Relaxed structures: HfNbCoSi2

In HfNbCoSi2, a fraction x of the Hf atoms was replaced by Ti. Every composition used one cell of 10 atoms with 2 of these sites, and the atoms and the lattice relaxed.

HfNbCoSi2 (C2/m), relaxed in BEEF-vdW (VASP):
{"group": "C2/m", "cell": {"a": 9.642, "b": 3.845, "c": 9.222, "beta": 119.27}, "sites": [["Co", "4i", 0.2213, 0.5, 0.8731], ["Hf", "4i", 0.0063, 0, 0.1795], ["Nb", "4i", 0.188, 0, 0.5979], ["Si", "4i", 0.0177, 0.5, 0.3822], ["Si", "4i", 0.1448, 0.5, 0.0754]]}

HfNbCoSi2 (C2/m), relaxed in r2SCAN+rVV10 (our DFT code):
{"group": "C2/m", "cell": {"a": 9.603, "b": 3.808, "c": 9.17, "beta": 119.38}, "sites": [["Co", "4i", 0.2221, 0.5, 0.8757], ["Hf", "4i", 0.0065, 0, 0.1791], ["Nb", "4i", 0.1883, 0, 0.5978], ["Si", "4i", 0.0154, 0.5, 0.3807], ["Si", "4i", 0.1457, 0.5, 0.0757]]}

HfTiNb2Co2Si4 (Cm), relaxed in PBEsol (our DFT code):
{"group": "Cm", "cell": {"a": 9.529, "b": 3.749, "c": 9.013, "beta": 118.81}, "sites": [["Co", "2a", 0.2211, 0.5, 0.8769], ["Co", "2a", 0.278, 0, 0.1283], ["Hf", "2a", 0.4929, 0.5, 0.8228], ["Nb", "2a", 0.1893, 0, 0.5971], ["Nb", "2a", 0.3131, 0.5, 0.4003], ["Si", "2a", 0.0186, 0.5, 0.3727], ["Si", "2a", 0.1415, 0.5, 0.0788], ["Si", "2a", 0.3555, 0, 0.9296], ["Si", "2a", 0.486, 0, 0.6173], ["Ti", "2a", 0.0041, 0, 0.1762]]}

HfTiNb2Co2Si4 (Cm), relaxed in BEEF-vdW (VASP):
{"group": "Cm", "cell": {"a": 9.605, "b": 3.786, "c": 9.087, "beta": 118.78}, "sites": [["Co", "2a", 0.2211, 0.5, 0.8761], ["Co", "2a", 0.2778, 0, 0.1288], ["Hf", "2a", 0.4932, 0.5, 0.8224], ["Nb", "2a", 0.1897, 0, 0.5971], ["Nb", "2a", 0.3128, 0.5, 0.4003], ["Si", "2a", 0.019, 0.5, 0.3735], ["Si", "2a", 0.1402, 0.5, 0.0787], ["Si", "2a", 0.3566, 0, 0.93], ["Si", "2a", 0.4855, 0, 0.6161], ["Ti", "2a", 0.0041, 0, 0.1769]]}

HfTiNb2Co2Si4 (Cm), relaxed in r2SCAN+rVV10 (our DFT code):
{"group": "Cm", "cell": {"a": 9.558, "b": 3.754, "c": 9.038, "beta": 118.91}, "sites": [["Co", "2a", 0.222, 0.5, 0.8784], ["Co", "2a", 0.2774, 0, 0.1265], ["Hf", "2a", 0.4932, 0.5, 0.8229], ["Nb", "2a", 0.1897, 0, 0.5971], ["Nb", "2a", 0.3124, 0.5, 0.4005], ["Si", "2a", 0.0167, 0.5, 0.3725], ["Si", "2a", 0.1415, 0.5, 0.0787], ["Si", "2a", 0.3558, 0, 0.9296], ["Si", "2a", 0.4874, 0, 0.6177], ["Ti", "2a", 0.0039, 0, 0.1762]]}

HfTiNb2Co2Si4 (Cm), relaxed in HSE06 (our DFT code):
{"group": "Cm", "cell": {"a": 9.559, "b": 3.751, "c": 9.02, "beta": 119.03}, "sites": [["Co", "2a", 0.223, 0.5, 0.8809], ["Co", "2a", 0.2768, 0, 0.124], ["Hf", "2a", 0.493, 0.5, 0.8224], ["Nb", "2a", 0.19, 0, 0.5968], ["Nb", "2a", 0.3118, 0.5, 0.4009], ["Si", "2a", 0.0158, 0.5, 0.3714], ["Si", "2a", 0.1423, 0.5, 0.0803], ["Si", "2a", 0.3553, 0, 0.9288], ["Si", "2a", 0.4879, 0, 0.6176], ["Ti", "2a", 0.0041, 0, 0.1768]]}

TiNbCoSi2 (C2/m), relaxed in PBEsol (our DFT code):
{"group": "C2/m", "cell": {"a": 9.483, "b": 3.689, "c": 8.879, "beta": 118.32}, "sites": [["Co", "4i", 0.2217, 0.5, 0.8746], ["Nb", "4i", 0.1885, 0, 0.5991], ["Si", "4i", 0.0159, 0.5, 0.3743], ["Si", "4i", 0.1403, 0.5, 0.0738], ["Ti", "4i", 0.0044, 0, 0.1739]]}

TiNbCoSi2 (C2/m), relaxed in BEEF-vdW (VASP):
{"group": "C2/m", "cell": {"a": 9.567, "b": 3.72, "c": 8.954, "beta": 118.29}, "sites": [["Co", "4i", 0.2215, 0.5, 0.8739], ["Nb", "4i", 0.1889, 0, 0.5993], ["Si", "4i", 0.0163, 0.5, 0.3754], ["Si", "4i", 0.139, 0.5, 0.0734], ["Ti", "4i", 0.0047, 0, 0.1748]]}

TiNbCoSi2 (C2/m), relaxed in r2SCAN+rVV10 (our DFT code):
{"group": "C2/m", "cell": {"a": 9.512, "b": 3.694, "c": 8.908, "beta": 118.45}, "sites": [["Co", "4i", 0.2221, 0.5, 0.8761], ["Nb", "4i", 0.1891, 0, 0.5991], ["Si", "4i", 0.0143, 0.5, 0.3741], ["Si", "4i", 0.1402, 0.5, 0.0737], ["Ti", "4i", 0.0044, 0, 0.174]]}

TiNbCoSi2 (C2/m), relaxed in HSE06 (our DFT code):
{"group": "C2/m", "cell": {"a": 9.494, "b": 3.687, "c": 8.883, "beta": 118.53}, "sites": [["Co", "4i", 0.2226, 0.5, 0.8781], ["Nb", "4i", 0.1897, 0, 0.5989], ["Si", "4i", 0.0137, 0.5, 0.3734], ["Si", "4i", 0.1408, 0.5, 0.0747], ["Ti", "4i", 0.0043, 0, 0.1744]]}
